Relaxed structures: K4NaCl5

The crystal structure of K4NaCl5 at 4 GPa was changed from I4/m to Immm or I4/mmm. The composition was held, and the atoms and the lattice relaxed at 4 GPa within each structure's symmetry.

K4NaCl5 (Immm), at 4 GPa, relaxed in PBE (Quantum ESPRESSO):
{"group": "Immm", "cell": {"a": 4.146, "b": 5.946, "c": 21.069}, "sites": [["Cl", "2d", 0, 0.5, 0], ["Cl", "4j", 0, 0.5, 0.2035], ["Cl", "4j", 0, 0.5, 0.412], ["K", "4i", 0, 0, 0.1933], ["K", "4i", 0, 0, 0.4], ["Na", "2a", 0, 0, 0]]}

K4NaCl5 (I4/mmm), at 4 GPa, relaxed in PBE (Quantum ESPRESSO):
{"group": "I4/mmm", "cell": {"a": 4.207, "c": 29.529}, "sites": [["Cl", "2b", 0, 0, 0.5], ["Cl", "4e", 0, 0, 0.0936], ["Cl", "4e", 0, 0, 0.2997], ["K", "4e", 0, 0, 0.1973], ["K", "4e", 0, 0, 0.4016], ["Na", "2a", 0, 0, 0]]}
